Relaxed structures: Sn5SSe4

Films of Sn5SSe4 were cut with (001), (100) or (110) faces. Each has the bulk's composition, and bare surfaces. Indices refer to the conventional cell of the ordered crystal (I4/mmm). On the cubic axes of the simpler crystal in which S and Se aren't told apart, (001) is of the type {100}, (100) is of the type {110} and (110) is of the type {100}. The in-plane lattice was held at the bulk's, and all atoms relaxed.

Sn5SSe4 (I4/mmm), relaxed in r2SCAN:
{"group": "I4/mmm", "cell": {"a": 4.225, "c": 29.87}, "sites": [["S", "2b", 0, 0, 0.5], ["Se", "4e", 0, 0, 0.0993], ["Se", "4e", 0, 0, 0.3006], ["Sn", "2a", 0, 0, 0], ["Sn", "4e", 0, 0, 0.2004], ["Sn", "4e", 0, 0, 0.4029]]}

Sn5SSe4 (I4/mmm), relaxed in r2SCAN+rVV10:
{"group": "I4/mmm", "cell": {"a": 4.202, "c": 29.702}, "sites": [["S", "2b", 0, 0, 0.5], ["Se", "4e", 0, 0, 0.0994], ["Se", "4e", 0, 0, 0.3007], ["Sn", "2a", 0, 0, 0], ["Sn", "4e", 0, 0, 0.2004], ["Sn", "4e", 0, 0, 0.4028]]}

The (001) surface of Sn5SSe4 (I4/mmm), 14.8 Å film, relaxed in r2SCAN:
10
Lattice="4.2254 0 0 0 4.2254 0 0 0 24.8373" pbc="T T F"
Se 0 0 6.586
Sn 2.113 2.113 6.555
Sn 0 0 9.412
Se 2.113 2.113 9.368
S 0 0 12.419
Sn 2.113 2.113 12.419
Sn 0 0 15.425
Se 2.113 2.113 15.47
Se 0 0 18.251
Sn 2.113 2.113 18.282

The (001) surface of Sn5SSe4 (I4/mmm), 14.8 Å film, relaxed in PBEsol:
10
Lattice="4.1756 0 0 0 4.1756 0 0 0 24.8373" pbc="T T F"
Se 0 0 6.638
Sn 2.088 2.088 6.63
Se 2.088 2.088 9.44
Sn 0 0 9.481
S 0 0 12.419
Sn 2.088 2.088 12.419
Sn 0 0 15.356
Se 2.088 2.088 15.397
Se 0 0 18.2
Sn 2.088 2.088 18.208

The (100) surface of Sn5SSe4 (I4/mmm), 8.4 Å film, relaxed in r2SCAN:
40
Lattice="29.8693 0 0 0 4.2254 0 0 0 19.2636" pbc="T T F"
Sn 14.935 2.113 5.4
Se 11.946 2.113 5.987
Se 17.924 2.113 5.987
Sn 8.95 2.113 6.084
Sn 20.919 2.113 6.084
Se 5.885 2.113 6.786
Se 23.984 2.113 6.786
Sn 2.865 2.113 6.861
Sn 27.004 2.113 6.861
S 14.935 0 6.973
S 0 2.113 7.572
Se 9.139 0 7.834
Sn 12.165 0 7.76
Sn 17.704 0 7.76
Se 20.73 0 7.834
Sn 6.101 0 8.536
Sn 23.768 0 8.536
Se 3.046 0 8.63
Se 26.824 0 8.63
Sn 0 0 9.152
Sn 14.935 2.113 10.112
Se 11.889 2.113 10.633
Se 17.98 2.113 10.633
Sn 8.833 2.113 10.727
Sn 21.036 2.113 10.727
Se 5.796 2.113 11.429
Se 24.074 2.113 11.429
Sn 2.769 2.113 11.504
Sn 27.1 2.113 11.504
S 14.935 0 11.692
S 0 2.113 12.29
Sn 12.069 0 12.403
Sn 17.8 0 12.403
Se 9.05 0 12.478
Se 20.819 0 12.478
Sn 5.984 0 13.18
Sn 23.885 0 13.18
Se 2.989 0 13.276
Se 26.88 0 13.276
Sn 0 0 13.864

The (110) surface of Sn5SSe4 (I4/mmm), 11.8 Å film, relaxed in r2SCAN:
40
Lattice="15.2306 -0.0009 0 -1.1719 5.8596 0 0 0 21.8581" pbc="T T F"
Sn 2.866 0.573 6.403
Se 5.833 1.167 6.426
Sn 8.786 1.757 6.415
Se 11.727 2.345 6.425
Sn -0.586 2.93 6.389
Se 2.332 3.513 6.425
Sn 5.273 4.101 6.415
Se 8.226 4.692 6.426
Sn 11.192 5.285 6.403
S 0 0 6.622
S -0.586 2.93 8.961
Se 2.916 0.583 9.14
Se 11.142 5.275 9.14
Sn 0 0 9.188
Sn 5.858 1.172 9.177
Se 8.814 1.763 9.158
Sn 11.795 2.359 9.166
Sn 2.264 3.5 9.166
Se 5.245 4.096 9.158
Sn 8.201 4.687 9.177
Sn 2.85 0.57 12.692
Se 5.831 1.166 12.7
Sn 8.787 1.757 12.681
Se 11.728 2.346 12.718
Sn -0.586 2.93 12.67
Se 2.33 3.513 12.718
Sn 5.272 4.101 12.681
Se 8.228 4.692 12.7
Sn 11.209 5.289 12.692
S 0 0 12.897
S -0.586 2.93 15.237
Se 2.918 0.584 15.433
Sn 5.859 1.172 15.443
Se 8.812 1.762 15.432
Se 5.247 4.096 15.432
Sn 8.2 4.687 15.443
Se 11.141 5.275 15.433
Sn 0 0 15.469
Sn 11.778 2.356 15.455
Sn 2.28 3.503 15.455

The (110) surface of Sn5SSe4 (I4/mmm), 11.8 Å film, relaxed in PBEsol:
40
Lattice="15.056 0.0001 0 -1.1581 5.7905 0 0 0 21.8581" pbc="T T F"
Se 5.766 1.153 6.491
Se 11.593 2.319 6.495
Se 2.305 3.472 6.495
Se 8.132 4.637 6.491
Sn 2.834 0.567 6.574
Sn 8.688 1.738 6.571
Sn -0.579 2.895 6.625
Sn 5.21 4.053 6.571
Sn 11.064 5.224 6.574
S 0 0 6.702
S -0.579 2.895 9.242
Sn 0 0 9.315
Sn 5.794 1.159 9.283
Se 8.713 1.743 9.35
Sn 11.647 2.329 9.289
Sn 2.251 3.461 9.289
Se 5.185 4.048 9.35
Sn 8.104 4.632 9.283
Se 2.89 0.578 9.351
Se 11.008 5.213 9.351
Se 5.764 1.153 12.508
Se 11.587 2.317 12.507
Sn -0.579 2.895 12.543
Se 2.311 3.473 12.507
Se 8.134 4.638 12.508
S 0 0 12.616
Sn 2.83 0.566 12.57
Sn 8.683 1.737 12.575
Sn 5.215 4.054 12.575
Sn 11.068 5.225 12.57
Sn 0 0 15.233
S -0.579 2.895 15.157
Sn 5.789 1.158 15.287
Sn 11.643 2.329 15.284
Sn 2.255 3.462 15.284
Sn 8.109 4.633 15.287
Se 2.884 0.577 15.363
Se 8.711 1.742 15.367
Se 5.186 4.048 15.367
Se 11.014 5.214 15.363

The (110) surface of Sn5SSe4 (I4/mmm), 11.8 Å film, relaxed in r2SCAN+rVV10:
40
Lattice="15.1448 -0.0012 0 -1.1654 5.8272 0 0 0 21.8581" pbc="T T F"
Sn 2.852 0.57 6.469
Se 5.799 1.16 6.48
Sn 8.737 1.747 6.479
Se 11.659 2.332 6.482
Sn -0.583 2.914 6.462
Se 2.321 3.494 6.482
Sn 5.242 4.079 6.479
Se 8.18 4.666 6.48
Sn 11.127 5.255 6.469
S 0 0 6.692
S -0.583 2.914 9.043
Se 2.904 0.581 9.218
Sn 5.826 1.165 9.241
Se 8.765 1.753 9.235
Sn 11.726 2.345 9.233
Sn 2.253 3.481 9.233
Se 5.214 4.073 9.235
Sn 8.153 4.661 9.241
Se 11.076 5.245 9.218
Sn 0 0 9.264
Sn 2.836 0.567 12.625
Se 5.797 1.159 12.623
Sn 8.736 1.747 12.617
Se 11.659 2.332 12.641
Sn -0.583 2.914 12.594
Se 2.321 3.494 12.641
Sn 5.243 4.079 12.617
Se 8.183 4.667 12.623
Sn 11.144 5.259 12.625
S 0 0 12.815
S -0.583 2.914 15.166
Sn 0 0 15.396
Se 2.903 0.581 15.376
Sn 5.825 1.165 15.379
Se 8.763 1.753 15.378
Sn 11.71 2.342 15.389
Sn 2.27 3.484 15.389
Se 5.216 4.073 15.378
Sn 8.155 4.661 15.379
Se 11.076 5.245 15.376
